Crystal record: RbFeTe2 (C2/c)

RbFeTe2 was modelled from KFeTe2 (C2/c; itself made from KFeSe2 by substitution) by replacing K by Rb.

How was it computed?
VASP relaxed the cell in PBE, with PBE PAW potentials (Fe, Rb_sv, Te), a 450 eV cutoff, Gaussian smearing of 0.02 eV. That geometry also served for the hybrid HSE06 (VASP). A copy was also relaxed with the machine-learned potential PET-OMat-S.

Computing times, on virtual CPUs of a shared server
Method | k-points | One run
PBE (VASP) | 4×4×5 | 4.1 min on 2 CPUs
MS2 (VASP) | 4×4×5 | 14 min on 2 CPUs
HSE06 (VASP) | 2×2×3 | 10 min on 4 CPUs
PET-OMat-S | n/a | under 1 s on 1 CPU
One run is the wall time to compute the 8-atom cell from scratch, at fixed geometry with those k-points, plus any analysis of its bands, orbitals and charges, which differs between methods.

The HSE06 k-mesh misses a band edge, which was reached by a step of 0.17 eV along the PBE bands. Spin-orbit coupling is left out of the properties listed below, though the crystal holds Te. Bulk RbFeTe2 was computed with one antiparallel order, which can lower its symmetry. At its relaxed geometry under PBE, the parallel order ends about 270 meV per magnetic atom higher, and no other order was tried.

What does the calculation predict?
Method | Band gap (eV) | Formation energy (eV/atom) | Volume per atom (Å³) | Bulk modulus (GPa)
PBE | 0.29 | −0.489 | 36.27 | n/a
HSE06 | 1.40 | n/a | n/a | n/a
PET-OMat-S | n/a | −0.419 | 35.73 | 12

What is known of its stability?
At 0 K, PET-OMat-S finds no imaginary vibration in a supercell of 64 atoms.

Where are the atoms?
The crystal is monoclinic (C2/c). Its primitive cell in fractional coordinates:
a, b, c = 7.648, 7.648, 5.982 Å; α, β, γ = 101.38°, 101.38°, 116.52°
Rb 0.3646 0.6354 0.75
Rb 0.6354 0.3646 0.25
Fe 0.9987 0.0013 0.75
Fe 0.0013 0.9987 0.25
Te 0.0811 0.3073 0.0991
Te 0.6927 0.9189 0.4009
Te 0.9189 0.6927 0.9009
Te 0.3073 0.0811 0.5991